Relaxed structures: Ag2ZnSnTe4

The Ag and Sn atoms of Ag2ZnSnTe4 were arranged in different patterns on the sites that they share. All patterns used one cell of 16 atoms with 6 of these sites, and the atoms and the lattice relaxed.

Ag2ZnSnTe4 (Fmm2), relaxed in PBEsol (VASP):
{"group": "Fmm2", "cell": {"a": 8.833, "b": 8.835, "c": 12.797}, "sites": [["Ag", "8b", 0.25, 0.25, 0], ["Sn", "4a", 0, 0, 0.75], ["Te", "8c", 0, 0.2394, 0.3758], ["Te", "8d", 0.2395, 0, 0.1242], ["Zn", "4a", 0, 0, 0.25]]}
